Relaxed structures: MnTe

In MnTe, every Te atom was replaced by S or Se. Each began in the structure of MnTe, and the atoms and the lattice relaxed within its symmetry.

MnSe (P63/mmc), held on the lattice of MnTe, spin-polarized, relaxed in PBE (VASP):
{"group": "P6_3/mmc", "cell": {"a": 4.1, "c": 6.446}, "sites": [["Mn", "2a", 0, 0, 0], ["Se", "2c", "1/3", "2/3", 0.25]]}
